Relaxed structures: LaPt4In

One point defect at a time was put into strained LaPt4In: In vacancy; La vacancy. The perfect cell has 24 atoms. Its lattice was held, and the atoms relaxed.

LaPt4In (I-4m2), under +1% of biaxial strain in the (001) plane, relaxed in PBEsol (VASP):
{"group": "I-4m2", "cell": {"a": 5.453, "c": 7.545}, "sites": [["In", "2d", 0, 0.5, 0.75], ["La", "2a", 0, 0, 0], ["Pt", "8i", 0, 0.2492, 0.3762]]}

A neutral In vacancy in LaPt4In (I-4m2), under +1% of biaxial strain in the (001) plane, 24-atom cell, relaxed in PBEsol (VASP):
{"group": "I-42m", "cell": {"a": 7.712, "c": 15.09}, "sites": [["In", "2a", 0, 0, 0], ["In", "4d", 0, 0.5, 0.25], ["La", "8i", 0.2306, 0.2306, 0.6171], ["Pt", "8i", 0.1228, 0.1228, 0.8149], ["Pt", "8i", 0.1307, 0.1307, 0.308], ["Pt", "16j", 0.122, 0.3728, 0.9356]]}

A neutral La vacancy in LaPt4In (I-4m2), under +1% of biaxial strain in the (001) plane, 24-atom cell, relaxed in PBEsol (VASP):
{"group": "I-42m", "cell": {"a": 7.712, "c": 15.09}, "sites": [["In", "8i", 0.1924, 0.1924, 0.9025], ["La", "2b", 0, 0, 0.5], ["La", "4d", 0, 0.5, 0.25], ["Pt", "8i", 0.1248, 0.1248, 0.689], ["Pt", "8i", 0.125, 0.125, 0.1885], ["Pt", "16j", 0.1228, 0.3736, 0.5629]]}
